Relaxed structures: InAlGa2P4

Films of InAlGa2P4 with (010) faces were cut to different thicknesses. Each has the bulk's composition, and bare surfaces. Indices refer to the conventional cell of the ordered crystal (Cm). The in-plane lattice was held at the bulk's, and all atoms relaxed.

The (010) surface of InAlGa2P4 (Cm), 4.0 Å film, relaxed in PBE (VASP):
16
Lattice="13.0453 0 0 -0.0077 6.8713 0 0 0 14.9784" pbc="T T F"
P 10.623 5.78 6.116
P 7.428 0.986 6.245
P 1.08 1.18 6.296
P 4.184 5.805 6.663
Al 9.637 0.826 6.966
In 12.925 5.994 7.09
Ga 6.429 6.024 7.271
Ga 3.132 0.891 7.352
Ga 9.651 4.327 7.626
Ga 12.955 2.588 7.707
In 6.406 2.558 7.888
Al 3.11 4.261 8.012
P 10.711 2.37 8.316
P 0.901 4.421 8.734
P 7.598 4.615 8.682
P 4.104 2.344 8.862

The (010) surface of InAlGa2P4 (Cm), 5.9 Å film, relaxed in PBE (VASP):
24
Lattice="13.0453 0 0 -0.0077 6.8713 0 0 0 16.9568" pbc="T T F"
P 7.446 1.205 6.215
P 0.916 1.38 6.316
P 10.48 5.516 6.319
P 4.126 5.688 6.397
In 12.896 6.013 6.743
Al 9.618 0.728 6.899
Ga 3.103 0.85 6.896
Ga 6.378 6.116 6.866
Ga 0.17 2.202 8.478
In 6.671 2.225 8.478
P 10.681 2.218 8.478
P 4.089 2.351 8.478
P 0.988 4.487 8.478
Ga 9.892 4.607 8.478
Al 3.411 4.684 8.478
P 7.44 4.688 8.478
Al 9.618 0.728 10.058
Ga 3.103 0.85 10.061
Ga 6.378 6.116 10.091
In 12.896 6.013 10.214
P 0.916 1.38 10.64
P 10.48 5.516 10.638
P 4.126 5.688 10.56
P 7.446 1.205 10.742

The (010) surface of InAlGa2P4 (Cm), 7.9 Å film, relaxed in PBE (VASP):
32
Lattice="13.0453 0 0 -0.0077 6.8713 0 0 0 18.9352" pbc="T T F"
P 7.423 1.148 6.176
P 0.922 1.346 6.304
P 10.466 5.588 6.285
P 4.124 5.7 6.487
In 12.86 6.033 6.842
Ga 3.058 0.822 7.041
Al 9.578 0.753 6.959
Ga 6.363 6.117 6.99
In 6.609 2.252 8.332
Ga 0.098 2.259 8.353
P 10.665 2.28 8.427
Ga 9.838 4.596 8.353
P 0.972 4.487 8.473
Al 3.376 4.613 8.467
P 7.42 4.669 8.524
P 4.057 2.308 8.567
P 0.901 1.234 10.411
P 10.576 5.743 10.368
P 7.498 1.052 10.463
Al 9.902 1.177 10.468
P 4.139 5.715 10.508
Ga 3.319 1.16 10.582
In 0.082 5.688 10.603
Ga 6.617 5.695 10.582
Ga 12.89 2.681 11.945
Ga 9.577 4.257 11.894
Al 3.052 4.189 11.976
In 6.341 2.597 12.093
P 10.651 2.264 12.448
P 7.441 4.781 12.632
P 3.947 2.153 12.65
P 0.896 4.584 12.759

The (010) surface of InAlGa2P4 (Cm), 9.9 Å film, relaxed in PBE (VASP):
40
Lattice="13.0453 0 0 -0.0077 6.8713 0 0 0 20.9137" pbc="T T F"
P 7.423 1.184 6.176
P 0.886 1.348 6.33
P 10.424 5.565 6.35
P 4.12 5.71 6.452
In 12.826 6.029 6.807
Ga 6.359 6.142 6.946
Al 9.554 0.746 6.993
Ga 3.041 0.821 7.001
Ga 0.084 2.239 8.408
In 6.6 2.26 8.351
P 0.972 4.459 8.388
Al 3.368 4.634 8.443
Ga 9.824 4.586 8.439
P 4.048 2.334 8.501
P 10.657 2.268 8.471
P 7.406 4.675 8.482
P 7.49 1.08 10.457
Al 9.889 1.116 10.457
P 0.878 1.234 10.457
Ga 3.291 1.167 10.457
In 0.082 5.668 10.457
P 4.116 5.743 10.457
Ga 6.562 5.744 10.457
P 10.564 5.677 10.457
P 4.048 2.334 12.413
P 10.657 2.268 12.443
P 7.406 4.675 12.432
Ga 0.084 2.239 12.506
P 0.972 4.459 12.526
Al 3.368 4.634 12.471
Ga 9.824 4.586 12.474
In 6.6 2.26 12.563
Al 9.554 0.746 13.921
Ga 3.041 0.821 13.913
Ga 6.359 6.142 13.967
In 12.826 6.029 14.106
P 4.12 5.71 14.462
P 0.886 1.348 14.584
P 10.424 5.565 14.564
P 7.423 1.184 14.738
